BaAg2HfSe4 (I222)

The starting structure is a calculated one from the Alexandria database (agm004774186).

How was it computed?
The geometry is from r2SCAN (VASP, 520 eV cutoff) under symmetry constraints. Values from the hybrid HSE06 (VASP), PBEsol (VASP) and the machine-learned potential PET-MAD-S 1.6 follow a separate relaxation.

Computing times, on virtual CPUs of a shared Intel Xeon server
Method | k-points | One run
r2SCAN (VASP) | 5×5×5 | not given
r2SCAN (GPAW) | 5×5×5 | 3.2 min on 6 CPUs
PBEsol (VASP) | 5×5×5 | not given
SCAN (VASP) | 5×5×5 | not given
TASK (VASP) | 5×5×5 | not given
HSE06 (VASP) | 2×2×2 | not given
sX-LDA (VASP) | 3×3×3 | not given
PET-MAD-S 1.6 | n/a | under 1 s on 1 CPU
One run is the wall time to compute the 8-atom cell from scratch, at fixed geometry with those k-points, plus any analysis of its bands, orbitals and charges, which differs between methods. Semilocal runs correct the energies, forces and stresses of HSE06 (VASP) for a coarse k-mesh, and a single run's time leaves them out.

The HSE06 k-mesh is coarse, which can put its gap about 0.1 eV off.

Where are the atoms?
The crystal is orthorhombic, I222 (No. 23), with a = 6.881 Å, b = 7.682 Å, c = 8.601 Å. Its sites are Se 8k (0.300, 0.196, 0.328); Ag 4i (0, 0, 0.334); Ba 2b (1/2, 0, 0); Hf 2d (0, 1/2, 0). Ba has 8 Se at 3.45 to 3.48 Å; Hf has 4 Se at 2.52 Å.

What is known of its stability?
At 0 K, PBEsol finds a vibration that is very soft or unstable.

What does the calculation predict?
Property | r2SCAN | HSE06 | PBEsol | PET-MAD-S 1.6
Band gap (eV) | 1.14 | 1.67 | 0.62 | n/a
Formation energy (eV/atom) | −1.198 | −1.186 | −0.980 | −1.196
Volume per atom (Å³) | 28.41 | 28.65 | 26.90 | 28.17
Bulk modulus (GPa) | n/a | n/a | 36 | 35
Harmonic-mean electron mass (m_e) | 0.632 | n/a | n/a | n/a
Harmonic-mean hole mass (m_e) | 0.36 | n/a | 0.28 | n/a
Shear modulus (GPa) | n/a | n/a | 9 | 11
Debye temperature from elasticity (K) | n/a | n/a | 132 | 149
Highest TO phonon at Γ (cm⁻¹) | n/a | n/a | 230 | 230

In r2SCAN the gap is indirect; the valence edge is mainly Se p and Ag d.